Mg8Zn2S8TeSe (Cm)

This crystal was built from Cd4ZnS4Se (R3m; itself made from CdS by substitution) by replacing Cd by Mg, then replacing 50% of the Se by Te in an ordered pattern.

The geometry is from PBEsol (VASP, 450 eV cutoff) under symmetry constraints. Single-point runs followed with G0W0@PBEsol (VASP).

Computing times, on virtual CPUs of a shared Intel Xeon server
Method | k-points | One run
PBEsol (VASP) | 5×3×5 | 3.7 min on 2 CPUs
r2SCAN (VASP) | 5×3×5 | 4 min on 8 CPUs
HLE17 (VASP) | 5×3×5 | 19 min on 2 CPUs
DD-RSH-CAM (VASP) | 3×2×3 | 7.2 min on 12 CPUs
HSE06 (VASP) | 3×2×3 | 9.4 min on 8 CPUs
G0W0@PBEsol (VASP) | 3×2×3 | 67 min on 16 CPUs
One run is the wall time to compute the 20-atom cell from scratch, at fixed geometry with those k-points, plus any analysis of its bands, orbitals and charges, which differs between methods. One run of DD-RSH-CAM (VASP) leaves out the run for its permittivity.

The G0W0@PBEsol gap is rough, as its basis and k-mesh aren't fully converged. Spin-orbit coupling is left out of the properties listed below, though the crystal holds Te. The formation energy's elemental references include the S8 molecule.

The crystal is monoclinic (Cm). Its primitive cell in POSCAR format:
Mg8Zn2S8TeSe
1.0
-4.0384 0 0
0 -6.9775 -0.0065
2.0192 1.1781 16.3918
S Zn Te Se Mg
8 2 1 1 8
Direct
0.9259 0.9753 0.8518
0.4268 0.4755 0.8537
0.8283 0.281 0.6566
0.3271 0.7711 0.6542
0.6223 0.8717 0.2445
0.1234 0.3773 0.2469
0.0245 0.6754 0.0489
0.5256 0.1748 0.0511
0.6929 0.8841 0.3858
0.1943 0.4099 0.3886
0.2228 0.0742 0.4457
0.7213 0.5728 0.4427
0.0008 0.0014 0.0017
0.5014 0.4999 0.0028
0.9029 0.3031 0.8058
0.402 0.7987 0.8041
0.307 0.1019 0.614
0.801 0.6014 0.602
0.099 0.6997 0.198
0.6007 0.2009 0.2013

At 0 K, the machine-learned potential MACE-MPA-0 finds no imaginary vibration in a supercell of 40 atoms.

Band gap (eV): PBEsol gives 1.52, G0W0@PBEsol gives 2.78
Formation energy (eV/atom): PBEsol gives −1.221
Volume per atom (Å³): PBEsol gives 23.09

In PBEsol the gap is direct in this ordered cell; the valence edge is mainly Te p; the conduction edge is mainly S s and Mg s. The hybrid DD-RSH-CAM in the program VASP disagrees on the band gap, giving 3.57 eV.